Relaxed structures: Al2SiS

In Al2SiS, a fraction x of the S atoms was replaced by Se. Every composition used one cell of 8 atoms with 2 of these sites, and the atoms and the lattice relaxed.

Al2SiS (I-42d), relaxed in HSE06 (VASP):
{"group": "I-42d", "cell": {"a": 5.539, "c": 11.251}, "sites": [["Al", "8d", 0.2472, 0.75, 0.125], ["S", "4b", 0, 0, 0.5], ["Si", "4a", 0, 0, 0]]}

Al2SiS (I-42d), relaxed in PBEsol (GPAW):
{"group": "I-42d", "cell": {"a": 5.54, "c": 11.243}, "sites": [["Al", "8d", 0.2484, 0.75, 0.125], ["S", "4b", 0, 0, 0.5], ["Si", "4a", 0, 0, 0]]}

Al2SiS (I-42d), relaxed in LDA (VASP):
{"group": "I-42d", "cell": {"a": 5.504, "c": 11.167}, "sites": [["Al", "8d", 0.249, 0.75, 0.125], ["S", "4b", 0, 0, 0.5], ["Si", "4a", 0, 0, 0]]}

Al2SiS (I-42d), relaxed in MS-PBEl (VASP):
{"group": "I-42d", "cell": {"a": 5.576, "c": 11.317}, "sites": [["Al", "8d", 0.2473, 0.75, 0.125], ["S", "4b", 0, 0, 0.5], ["Si", "4a", 0, 0, 0]]}

Al2SiS (I-42d), relaxed in MS2 (GPAW):
{"group": "I-42d", "cell": {"a": 5.542, "c": 11.251}, "sites": [["Al", "8d", 0.2481, 0.75, 0.125], ["S", "4b", 0, 0, 0.5], ["Si", "4a", 0, 0, 0]]}

Al2SiS (I-42d), relaxed in HSE12 (VASP):
{"group": "I-42d", "cell": {"a": 5.529, "c": 11.235}, "sites": [["Al", "8d", 0.2476, 0.75, 0.125], ["S", "4b", 0, 0, 0.5], ["Si", "4a", 0, 0, 0]]}

Al4Si2SeS (I-4), relaxed in PBEsol (GPAW):
{"group": "I-4", "cell": {"a": 5.619, "c": 11.377}, "sites": [["Al", "8g", 0.2396, 0.7416, 0.1219], ["S", "2b", 0, 0, 0.5], ["Se", "2d", 0, 0.5, 0.75], ["Si", "2a", 0, 0, 0], ["Si", "2c", 0, 0.5, 0.25]]}

Al4Si2SeS (I-4), relaxed in r2SCAN (VASP):
{"group": "I-4", "cell": {"a": 5.618, "c": 11.383}, "sites": [["Al", "8g", 0.2385, 0.7419, 0.122], ["S", "2b", 0, 0, 0.5], ["Se", "2d", 0, 0.5, 0.75], ["Si", "2a", 0, 0, 0], ["Si", "2c", 0, 0.5, 0.25]]}

Al4Si2SeS (I-4), relaxed in LDA (VASP):
{"group": "I-4", "cell": {"a": 5.582, "c": 11.299}, "sites": [["Al", "8g", 0.2402, 0.7415, 0.1219], ["S", "2b", 0, 0, 0.5], ["Se", "2d", 0, 0.5, 0.75], ["Si", "2a", 0, 0, 0], ["Si", "2c", 0, 0.5, 0.25]]}

Al4Si2SeS (I-4), relaxed in MS-PBEl (VASP):
{"group": "I-4", "cell": {"a": 5.656, "c": 11.451}, "sites": [["Al", "8g", 0.2388, 0.7419, 0.122], ["S", "2b", 0, 0, 0.5], ["Se", "2d", 0, 0.5, 0.75], ["Si", "2a", 0, 0, 0], ["Si", "2c", 0, 0.5, 0.25]]}

Al4Si2SeS (I-4), relaxed in MS2 (GPAW):
{"group": "I-4", "cell": {"a": 5.621, "c": 11.377}, "sites": [["Al", "8g", 0.2397, 0.7419, 0.1221], ["S", "2b", 0, 0, 0.5], ["Se", "2d", 0, 0.5, 0.75], ["Si", "2a", 0, 0, 0], ["Si", "2c", 0, 0.5, 0.25]]}

Al4Si2SeS (I-4), relaxed in HSE12 (VASP):
{"group": "I-4", "cell": {"a": 5.605, "c": 11.361}, "sites": [["Al", "8g", 0.2391, 0.742, 0.1221], ["S", "2b", 0, 0, 0.5], ["Se", "2d", 0, 0.5, 0.75], ["Si", "2a", 0, 0, 0], ["Si", "2c", 0, 0.5, 0.25]]}

Al2SiSe (I-42d), relaxed in LDA (VASP):
{"group": "I-42d", "cell": {"a": 5.659, "c": 11.435}, "sites": [["Al", "8d", 0.2314, 0.75, 0.125], ["Se", "4b", 0, 0, 0.5], ["Si", "4a", 0, 0, 0]]}

Al2SiSe (I-42d), relaxed in MS-PBEl (VASP):
{"group": "I-42d", "cell": {"a": 5.736, "c": 11.588}, "sites": [["Al", "8d", 0.2302, 0.75, 0.125], ["Se", "4b", 0, 0, 0.5], ["Si", "4a", 0, 0, 0]]}

Al2SiSe (I-42d), relaxed in HSE12 (VASP):
{"group": "I-42d", "cell": {"a": 5.684, "c": 11.494}, "sites": [["Al", "8d", 0.2306, 0.75, 0.125], ["Se", "4b", 0, 0, 0.5], ["Si", "4a", 0, 0, 0]]}
